Triclinic Ba2CaB2Te2Se4 from first principles

Ba2CaB2Te2Se4 was modelled from Ba2CaB2S6 (C2/m) by replacing 66.7% of the S by Se in an ordered pattern, then replacing S by Te.

Method
The geometry is from PBEsol (420 eV cutoff) under symmetry constraints. Single-point runs followed with the hybrid HSE06. Values from the machine-learned potential SevenNet-0+D3(BJ) follow a separate relaxation.

Computing times, on virtual CPUs of a shared Intel Xeon server
Method | k-points | One run
PBEsol | 5×5×4 | 3.3 min on 2 CPUs
r2SCAN | 5×5×4 | 3.4 min on 2 CPUs
HSE06 | 3×3×2 | 2.4 min on 2 CPUs
DD-RSH-CAM | 3×3×2 | 4 min on 2 CPUs
SevenNet-0+D3(BJ) | n/a | under 1 s on 1 CPU
One run is the wall time to compute the 11-atom cell from scratch, at fixed geometry with those k-points, plus any analysis of its bands, orbitals and charges, which differs between methods. One run of DD-RSH-CAM leaves out the run for its permittivity.

An atom moved by 1.0 Å as the cell relaxed, so its bonds may not be those that it was built with. The cell's proportions changed by 58% as it relaxed. A machine-learned potential finds that this structure, once disturbed, distorts and gains at least 6 meV per atom. Spin-orbit coupling is left out of the properties listed below, though the crystal holds Te.

Properties
Method | Band gap (eV) | Formation energy (eV/atom) | Volume per atom (Å³) | Bulk modulus (GPa)
PBEsol | 1.30 | −0.994 | 28.63 | n/a
HSE06 | 2.12 | n/a | n/a | n/a
SevenNet-0+D3(BJ) | n/a | −1.070 | 28.70 | 29

In PBEsol the gap is indirect; the valence edge is mainly Te p and Se p. r2SCAN in a DFT program disagrees on the volume per atom, giving 30.87 Å³.

Stability
At 0 K, PBEsol finds almost no stiffness against one strain, though r2SCAN in a DFT program finds no imaginary vibration at the zone centre.

Structure
Triclinic, P-1 (No. 2), with a = 6.914 Å, b = 7.074 Å, c = 7.516 Å, α = 93.0°, β = 99.2°, γ = 118.7°
B 2i (0.330, 0.683, 0.237)
Se 2i (0.396, 0.185, 0.856), 2i (0.187, 0.380, 0.280)
Te 2i (0.198, 0.877, 0.344)
Ca 1a (0, 0, 0)
Ba 2i (0.682, 0.374, 0.282)